Crystal record: YInF4 (C2/c)

YInF4 was derived from ScInF4 (C2/c) by replacing Sc by Y.

We optimised the atoms and lattice with plane-wave r2SCAN in our DFT code, keeping the symmetry. We then ran the hybrid HSE06 (VASP) on the result. For comparison we relaxed it with PBEsol (our DFT code).

Computing times, on virtual CPUs of a shared Intel Xeon server
Method | k-points | One run
r2SCAN (our DFT code) | 6×6×5 | 1.8 min on 1 CPU
PBEsol (our DFT code) | 6×6×5 | 97 s on 1 CPU
r2SCAN+SOC (our DFT code) | 6×6×5 | 1.9 min on 4 CPUs
DD-RSH-CAM (our DFT code) | 3×3×3 | 2.2 min on 1 CPU
HSE06 (VASP) | 3×3×3 | not given
One run is the wall time to compute the 12-atom cell from scratch, at fixed geometry with those k-points, plus any analysis of its bands, orbitals and charges, which differs between methods. One run of DD-RSH-CAM (our DFT code) leaves out the run for its permittivity.

The crystal is monoclinic (C2/c). Its primitive cell in POSCAR format:
YInF4
1.0
6.8206 -2.768 -0.1582
6.8206 2.768 -0.1582
-1.6512 0 5.8945
F Y In
8 2 2
Direct
0.0144 0.1869 0.4553
0.9856 0.8131 0.5447
0.8131 0.9856 0.0447
0.1869 0.0144 0.9553
0.7659 0.6467 0.1727
0.2341 0.3533 0.8273
0.3533 0.2341 0.3273
0.6467 0.7659 0.6727
0 0.5 0.5
0.5 0 0
0.7666 0.2334 0.75
0.2334 0.7666 0.25

Y has 6 F at 2.17 to 2.19 Å; In has 4 F at 2.36 to 2.69 Å.

At 0 K, r2SCAN finds no imaginary vibration at the zone centre.

Property | Method and value
Band gap (eV) | r2SCAN gives 3.03, HSE06 gives 3.55, PBEsol gives 2.76
Formation energy (eV/atom) | r2SCAN gives −3.521, PBEsol gives −3.245
Volume per atom (Å³) | r2SCAN gives 18.43, PBEsol gives 18.56
Mean static permittivity | PBEsol gives 16.7
Bulk modulus (GPa) | PBEsol gives 15
Harmonic-mean electron mass (m_e) | r2SCAN gives 0.571, PBEsol gives 0.564

In r2SCAN the gap is indirect; the valence edge is mainly In s. The hybrid DD-RSH-CAM in our DFT code disagrees on the band gap, giving 4.92 eV.